Relaxed structures: Th2Zn

In Th2Zn, every Zn atom was replaced by Cu, Ag or In. Each began in the structure of Th2Zn, and the atoms and the lattice relaxed within its symmetry.

Th2Zn (I4/mcm), relaxed in r2SCAN:
{"group": "I4/mcm", "cell": {"a": 7.656, "c": 5.509}, "sites": [["Th", "8h", 0.1581, 0.3419, 0.5], ["Zn", "4a", 0, 0, 0.25]]}

Th2Zn (I4/mcm), relaxed in PBEsol:
{"group": "I4/mcm", "cell": {"a": 7.493, "c": 5.487}, "sites": [["Th", "8h", 0.1584, 0.3416, 0.5], ["Zn", "4a", 0, 0, 0.25]]}

Th2Cu (I4/mcm), relaxed in r2SCAN:
{"group": "I4/mcm", "cell": {"a": 7.316, "c": 5.71}, "sites": [["Cu", "4a", 0, 0, 0.25], ["Th", "8h", 0.1608, 0.3392, 0.5]]}

Th2Cu (I4/mcm), relaxed in PBEsol:
{"group": "I4/mcm", "cell": {"a": 7.211, "c": 5.624}, "sites": [["Cu", "4a", 0, 0, 0.25], ["Th", "8h", 0.1608, 0.3392, 0.5]]}

Th2Ag (I4/mcm), relaxed in r2SCAN:
{"group": "I4/mcm", "cell": {"a": 7.61, "c": 5.811}, "sites": [["Ag", "4a", 0, 0, 0.25], ["Th", "8h", 0.1546, 0.3454, 0.5]]}

Th2Ag (I4/mcm), relaxed in PBEsol:
{"group": "I4/mcm", "cell": {"a": 7.494, "c": 5.721}, "sites": [["Ag", "4a", 0, 0, 0.25], ["Th", "8h", 0.1549, 0.3451, 0.5]]}

Th2In (I4/mcm), relaxed in r2SCAN:
{"group": "I4/mcm", "cell": {"a": 7.84, "c": 6.014}, "sites": [["In", "4a", 0, 0, 0.25], ["Th", "8h", 0.1522, 0.3478, 0.5]]}

Th2In (I4/mcm), relaxed in PBEsol:
{"group": "I4/mcm", "cell": {"a": 7.715, "c": 5.92}, "sites": [["In", "4a", 0, 0, 0.25], ["Th", "8h", 0.1521, 0.3479, 0.5]]}
